Relaxed structures: PtS

In PtS, one Pt atom in 16 was replaced by Ag or Bi. All runs used one cell of 32 atoms, in which the atoms and the lattice relaxed.

Ag substituting for Pt in PtS (P42/mmc), 1 in 16, spin-polarized, relaxed in r2SCAN (VASP):
{"group": "Fmmm", "cell": {"a": 12.274, "b": 13.977, "c": 14.104}, "sites": [["Ag", "4b", 0, 0, 0.5], ["Pt", "4a", 0, 0, 0], ["Pt", "8c", 0, 0.25, 0.25], ["Pt", "8h", 0, 0.2481, 0.5], ["Pt", "8i", 0, 0, 0.2468], ["Pt", "32p", 0.2485, 0.1253, 0.1277], ["S", "16n", 0.1244, 0, 0.1245], ["S", "16n", 0.129, 0, 0.3679], ["S", "32p", 0.1244, 0.249, 0.3746]]}

Ag substituting for Pt in PtS (P42/mmc), 1 in 16, spin-polarized, relaxed in PBEsol (VASP):
{"group": "Fmmm", "cell": {"a": 12.186, "b": 13.896, "c": 14.001}, "sites": [["Ag", "4b", 0, 0, 0.5], ["Pt", "4a", 0, 0, 0], ["Pt", "8c", 0, 0.25, 0.25], ["Pt", "8h", 0, 0.2488, 0.5], ["Pt", "8i", 0, 0, 0.247], ["Pt", "32p", 0.2487, 0.1253, 0.1279], ["S", "16n", 0.1246, 0, 0.1246], ["S", "16n", 0.1286, 0, 0.3684], ["S", "32p", 0.1245, 0.2492, 0.3746]]}

Ag substituting for Pt in PtS (P42/mmc), 1 in 16, spin-polarized, relaxed in WC (SIESTA) (doubtful):
{"group": "Fmmm", "cell": {"a": 12.354, "b": 13.867, "c": 13.98}, "sites": [["Ag", "4b", 0, 0, 0.5], ["Pt", "4a", 0, 0, 0], ["Pt", "8c", 0, 0.25, 0.25], ["Pt", "8h", 0, 0.2491, 0.5], ["Pt", "8i", 0, 0, 0.2469], ["Pt", "32p", 0.2487, 0.1253, 0.1285], ["S", "16n", 0.1246, 0, 0.1246], ["S", "16n", 0.1285, 0, 0.3683], ["S", "32p", 0.1245, 0.2491, 0.3745]]}

Bi substituting for Pt in PtS (P42/mmc), 1 in 16, relaxed in r2SCAN (VASP):
{"group": "Fmm2", "cell": {"a": 12.349, "b": 14.192, "c": 14.094}, "sites": [["Bi", "4a", 0, 0, 0.0699], ["Pt", "4a", 0, 0, 0.3745], ["Pt", "4a", 0, 0, 0.6265], ["Pt", "4a", 0, 0, 0.8724], ["Pt", "8c", 0, 0.2462, 0.6271], ["Pt", "8c", 0, 0.2489, 0.373], ["Pt", "16e", 0.2473, 0.1316, 0.4996], ["Pt", "16e", 0.2482, 0.129, 0.7513], ["S", "16e", 0.1242, 0.1243, 0.6259], ["S", "16e", 0.1243, 0.1251, 0.3742], ["S", "16e", 0.1256, 0.1276, 0.8747], ["S", "16e", 0.1327, 0.1386, 0.1264]]}

Bi substituting for Pt in PtS (P42/mmc), 1 in 16, relaxed in PBEsol (VASP):
{"group": "Fmm2", "cell": {"a": 12.257, "b": 14.076, "c": 14.017}, "sites": [["Bi", "4a", 0, 0, 0.0694], ["Pt", "4a", 0, 0, 0.3764], ["Pt", "4a", 0, 0, 0.6261], ["Pt", "4a", 0, 0, 0.8722], ["Pt", "8c", 0, 0.2463, 0.6284], ["Pt", "8c", 0, 0.2491, 0.3717], ["Pt", "16e", 0.2475, 0.1335, 0.4995], ["Pt", "16e", 0.2483, 0.1287, 0.7513], ["S", "16e", 0.1243, 0.1253, 0.3744], ["S", "16e", 0.1245, 0.1244, 0.6259], ["S", "16e", 0.1256, 0.1276, 0.8745], ["S", "16e", 0.133, 0.139, 0.1263]]}

Bi substituting for Pt in PtS (P42/mmc), 1 in 16, relaxed in WC (SIESTA):
{"group": "Fmm2", "cell": {"a": 12.415, "b": 14.069, "c": 13.997}, "sites": [["Bi", "4a", 0, 0, 0.0682], ["Pt", "4a", 0, 0, 0.3801], ["Pt", "4a", 0, 0, 0.6233], ["Pt", "4a", 0, 0, 0.8704], ["Pt", "8c", 0, 0.2456, 0.6321], ["Pt", "8c", 0, 0.2489, 0.3682], ["Pt", "16e", 0.2478, 0.1369, 0.4996], ["Pt", "16e", 0.2486, 0.1261, 0.7514], ["S", "16e", 0.1244, 0.1252, 0.3747], ["S", "16e", 0.1248, 0.1241, 0.6257], ["S", "16e", 0.1253, 0.1277, 0.874], ["S", "16e", 0.1325, 0.1396, 0.1269]]}
